Magnetic moments of TbNi4C4 (P42/nmc)

The starting structure is that of LuCo4B4 (P42/nmc), with Lu replaced by Tb, Co replaced by Ni, and B replaced by C.

VASP relaxed the atoms and the lattice in PBE, with PBE PAW potentials (C, Ni_pv, Tb_3), a 520 eV cutoff, Gaussian smearing of 0.1 eV and 6×6×4 k-points along the computed cell's own vectors. The spins are collinear and spin–orbit coupling is left out, so no moment has an orbital part. An atom's moment is the part within a sphere round it, so the atoms' moments needn't add up to the cell's. In a test, a search of spin orders like the one below ended with antiparallel spins for three in four known antiferromagnets, and with parallel ones for seven in eight ferromagnets.

Computing times, on virtual CPUs of a shared Intel Xeon server
Method | k-points | Work | Runs | Total CPU time
PBE (VASP) | 6×6×4 | 1 cell of 18 atoms, relaxed | 5 | 1.7 h
A total includes any relaxation, mostly from another method's geometry, and further runs for band edges, spin states, other properties or references, whose cells and meshes can differ.

A machine-learned potential finds that the relaxed structure, once disturbed, distorts and gains about 74 meV per atom or more. The 4f electrons of Tb are frozen in the core, as in Tb³⁺, so no computed moment includes theirs. By Hund's rules the free ion has 9 μB, from spin and orbit together, and a crystal's field can lower that. The PBE formation energy is against the pure elements, each relaxed by the same method, and has no fitted corrections. In a test on known compounds, such values lay typically 0.05 eV per atom from measured enthalpies, and over 0.18 in one case of ten.

The crystal is tetragonal, P42/nmc (No. 137, origin choice 1), with a = 4.881 Å, c = 7.259 Å. These and the sites are of the conventional cell, and the computed one has 18 atoms.

Element | Site | Position | Spin moment in PBE, without the 4f electrons of Tb (μB)
C | 8g | 0.3563, 0, 0.3576 | 0.02
Ni | 8g | 0, 0.2465, 0.3565 | 0.14
Tb | 2a | 0, 0, 0 | −0.01

Net spin moment of the 18-atom cell, without the 4f electrons of Tb: PBE gives 1.32 μB
Formation energy: PBE gives 0.191 eV/atom
Volume: PBE gives 9.61 Å³ per atom

In PBE the state given has parallel spins, and no gap or one of under 0.1 eV. Its spins started with sizes of 1.5 μB on Ni. The crystal was first relaxed from a start with parallel spins, and two other patterns of signs were then tried at that geometry. The first state is the one given. The nearest other had no atom with a moment of 0.1 μB or more, with a net moment of 0.00 μB for this cell, and lay 2 meV per atom of Ni above it. So small a difference leaves the true order open. The relaxation kept the symmetry of the atoms and their starting spins. Any distortions of under 0.02 Å were then averaged out.

As the formation energy is positive, the crystal is unstable against its elements in this method.